Relaxed structures: TaNbN2

In TaNbN2, every N atom was replaced by C or P. Each began in the structure of TaNbN2, and the atoms and the lattice relaxed within its symmetry.

TaNbN2 (P3m1), relaxed in PBE (SIESTA):
{"group": "P3m1", "cell": {"a": 2.981, "c": 16.849}, "sites": [["N", "1b", "1/3", "2/3", 0.0009], ["N", "1b", "1/3", "2/3", 0.1661], ["N", "1b", "1/3", "2/3", 0.3332], ["N", "1b", "1/3", "2/3", 0.5005], ["N", "1b", "1/3", "2/3", 0.6666], ["N", "1b", "1/3", "2/3", 0.8328], ["Nb", "1a", 0, 0, 0.2502], ["Nb", "1a", 0, 0, 0.9169], ["Nb", "1c", "2/3", "1/3", 0.4161], ["Ta", "1a", 0, 0, 0.5828], ["Ta", "1c", "2/3", "1/3", 0.0835], ["Ta", "1c", "2/3", "1/3", 0.7504]]}

TaNbC2 (P3m1), relaxed in r2SCAN (VASP):
{"group": "P3m1", "cell": {"a": 3.104, "c": 16.068}, "sites": [["C", "1b", "1/3", "2/3", 0.0002], ["C", "1b", "1/3", "2/3", 0.1662], ["C", "1b", "1/3", "2/3", 0.3334], ["C", "1b", "1/3", "2/3", 0.5006], ["C", "1b", "1/3", "2/3", 0.6667], ["C", "1b", "1/3", "2/3", 0.8329], ["Nb", "1a", 0, 0, 0.25], ["Nb", "1a", 0, 0, 0.9166], ["Nb", "1c", "2/3", "1/3", 0.4167], ["Ta", "1a", 0, 0, 0.5833], ["Ta", "1c", "2/3", "1/3", 0.0833], ["Ta", "1c", "2/3", "1/3", 0.75]]}

TaNbC2 (P3m1), relaxed in PBEsol (VASP):
{"group": "P3m1", "cell": {"a": 3.087, "c": 15.942}, "sites": [["C", "1b", "1/3", "2/3", 0.0001], ["C", "1b", "1/3", "2/3", 0.1664], ["C", "1b", "1/3", "2/3", 0.3334], ["C", "1b", "1/3", "2/3", 0.5002], ["C", "1b", "1/3", "2/3", 0.6667], ["C", "1b", "1/3", "2/3", 0.8331], ["Nb", "1a", 0, 0, 0.25], ["Nb", "1a", 0, 0, 0.9167], ["Nb", "1c", "2/3", "1/3", 0.4166], ["Ta", "1a", 0, 0, 0.5832], ["Ta", "1c", "2/3", "1/3", 0.0834], ["Ta", "1c", "2/3", "1/3", 0.7501]]}

TaNbC2 (P3m1), relaxed in PBE (SIESTA):
{"group": "P3m1", "cell": {"a": 3.115, "c": 16.084}, "sites": [["C", "1b", "1/3", "2/3", 0.0003], ["C", "1b", "1/3", "2/3", 0.166], ["C", "1b", "1/3", "2/3", 0.3334], ["C", "1b", "1/3", "2/3", 0.5008], ["C", "1b", "1/3", "2/3", 0.6667], ["C", "1b", "1/3", "2/3", 0.8328], ["Nb", "1a", 0, 0, 0.2499], ["Nb", "1a", 0, 0, 0.9167], ["Nb", "1c", "2/3", "1/3", 0.4167], ["Ta", "1a", 0, 0, 0.5833], ["Ta", "1c", "2/3", "1/3", 0.0833], ["Ta", "1c", "2/3", "1/3", 0.75]]}

TaNbP2 (P3m1), unstable to distortion according to a learned potential, relaxed in r2SCAN (VASP):
{"group": "P3m1", "cell": {"a": 3.386, "c": 19.452}, "sites": [["Nb", "1a", 0, 0, 0.2511], ["Nb", "1a", 0, 0, 0.9174], ["Nb", "1c", "2/3", "1/3", 0.4147], ["P", "1b", "1/3", "2/3", 0.0012], ["P", "1b", "1/3", "2/3", 0.1666], ["P", "1b", "1/3", "2/3", 0.333], ["P", "1b", "1/3", "2/3", 0.4996], ["P", "1b", "1/3", "2/3", 0.6664], ["P", "1b", "1/3", "2/3", 0.8333], ["Ta", "1a", 0, 0, 0.5817], ["Ta", "1c", "2/3", "1/3", 0.0841], ["Ta", "1c", "2/3", "1/3", 0.7511]]}

TaNbP2 (P3m1), unstable to distortion according to a learned potential, relaxed in PBEsol (VASP):
{"group": "P3m1", "cell": {"a": 3.353, "c": 19.384}, "sites": [["Nb", "1a", 0, 0, 0.251], ["Nb", "1a", 0, 0, 0.9175], ["Nb", "1c", "2/3", "1/3", 0.415], ["P", "1b", "1/3", "2/3", 0.0009], ["P", "1b", "1/3", "2/3", 0.167], ["P", "1b", "1/3", "2/3", 0.333], ["P", "1b", "1/3", "2/3", 0.4991], ["P", "1b", "1/3", "2/3", 0.6663], ["P", "1b", "1/3", "2/3", 0.8337], ["Ta", "1a", 0, 0, 0.5816], ["Ta", "1c", "2/3", "1/3", 0.0841], ["Ta", "1c", "2/3", "1/3", 0.7509]]}

TaNbP2 (P3m1), unstable to distortion according to a learned potential, relaxed in PBE (SIESTA):
{"group": "P3m1", "cell": {"a": 3.401, "c": 19.522}, "sites": [["Nb", "1a", 0, 0, 0.251], ["Nb", "1a", 0, 0, 0.9172], ["Nb", "1c", "2/3", "1/3", 0.4151], ["P", "1b", "1/3", "2/3", 0.001], ["P", "1b", "1/3", "2/3", 0.1665], ["P", "1b", "1/3", "2/3", 0.333], ["P", "1b", "1/3", "2/3", 0.4997], ["P", "1b", "1/3", "2/3", 0.6665], ["P", "1b", "1/3", "2/3", 0.8333], ["Ta", "1a", 0, 0, 0.5818], ["Ta", "1c", "2/3", "1/3", 0.0839], ["Ta", "1c", "2/3", "1/3", 0.751]]}

TaNbC2 (P3m1), held on the lattice of TaNbN2, relaxed in r2SCAN (VASP):
{"group": "P3m1", "cell": {"a": 2.962, "c": 16.824}, "sites": [["C", "1b", "1/3", "2/3", 0], ["C", "1b", "1/3", "2/3", 0.1662], ["C", "1b", "1/3", "2/3", 0.3334], ["C", "1b", "1/3", "2/3", 0.5008], ["C", "1b", "1/3", "2/3", 0.6668], ["C", "1b", "1/3", "2/3", 0.8328], ["Nb", "1a", 0, 0, 0.2499], ["Nb", "1a", 0, 0, 0.9166], ["Nb", "1c", "2/3", "1/3", 0.4168], ["Ta", "1a", 0, 0, 0.5835], ["Ta", "1c", "2/3", "1/3", 0.0832], ["Ta", "1c", "2/3", "1/3", 0.75]]}

TaNbC2 (P3m1), held on the lattice of TaNbN2, relaxed in PBEsol (VASP):
{"group": "P3m1", "cell": {"a": 2.952, "c": 16.611}, "sites": [["C", "1b", "1/3", "2/3", 0.1665], ["C", "1b", "1/3", "2/3", 0.3334], ["C", "1b", "1/3", "2/3", 0.5003], ["C", "1b", "1/3", "2/3", 0.6667], ["C", "1b", "1/3", "2/3", 0.8332], ["C", "1b", "1/3", "2/3", 0.9999], ["Nb", "1a", 0, 0, 0.25], ["Nb", "1a", 0, 0, 0.9166], ["Nb", "1c", "2/3", "1/3", 0.4167], ["Ta", "1a", 0, 0, 0.5833], ["Ta", "1c", "2/3", "1/3", 0.0833], ["Ta", "1c", "2/3", "1/3", 0.7501]]}

TaNbC2 (P3m1), held on the lattice of TaNbN2, relaxed in PBE (SIESTA):
{"group": "P3m1", "cell": {"a": 2.981, "c": 16.849}, "sites": [["C", "1b", "1/3", "2/3", 0.0002], ["C", "1b", "1/3", "2/3", 0.166], ["C", "1b", "1/3", "2/3", 0.3334], ["C", "1b", "1/3", "2/3", 0.5009], ["C", "1b", "1/3", "2/3", 0.6668], ["C", "1b", "1/3", "2/3", 0.8327], ["Nb", "1a", 0, 0, 0.25], ["Nb", "1a", 0, 0, 0.9165], ["Nb", "1c", "2/3", "1/3", 0.4168], ["Ta", "1a", 0, 0, 0.5835], ["Ta", "1c", "2/3", "1/3", 0.0832], ["Ta", "1c", "2/3", "1/3", 0.75]]}
